Relaxed structures: NbRu2Al

In NbRu2Al, every Al atom was replaced by Ti, Ag or Pt. Each began in the structure of NbRu2Al, and the atoms and the lattice relaxed within its symmetry.

NbRu2Ag (Fm-3m), unstable to distortion according to a learned potential, relaxed in PBEsol (VASP):
{"group": "Fm-3m", "cell": {"a": 6.225}, "sites": [["Ag", "4a", 0, 0, 0], ["Nb", "4b", 0, 0, 0.5], ["Ru", "8c", 0.25, 0.25, 0.25]]}

NbRu2Ag (Fm-3m), unstable to distortion according to a learned potential, relaxed in LDA (SIESTA):
{"group": "Fm-3m", "cell": {"a": 6.202}, "sites": [["Ag", "4a", 0, 0, 0], ["Nb", "4b", 0, 0, 0.5], ["Ru", "8c", 0.25, 0.25, 0.25]]}

NbRu2Pt (Fm-3m), unstable to distortion according to a learned potential, relaxed in RPBE (GPAW):
{"group": "Fm-3m", "cell": {"a": 6.298}, "sites": [["Nb", "4b", 0, 0, 0.5], ["Pt", "4a", 0, 0, 0], ["Ru", "8c", 0.25, 0.25, 0.25]]}

NbRu2Pt (Fm-3m), unstable to distortion according to a learned potential, relaxed in r2SCAN (VASP):
{"group": "Fm-3m", "cell": {"a": 6.238}, "sites": [["Nb", "4b", 0, 0, 0.5], ["Pt", "4a", 0, 0, 0], ["Ru", "8c", 0.25, 0.25, 0.25]]}

NbRu2Pt (Fm-3m), unstable to distortion according to a learned potential, relaxed in LDA (SIESTA):
{"group": "Fm-3m", "cell": {"a": 6.175}, "sites": [["Nb", "4b", 0, 0, 0.5], ["Pt", "4a", 0, 0, 0], ["Ru", "8c", 0.25, 0.25, 0.25]]}
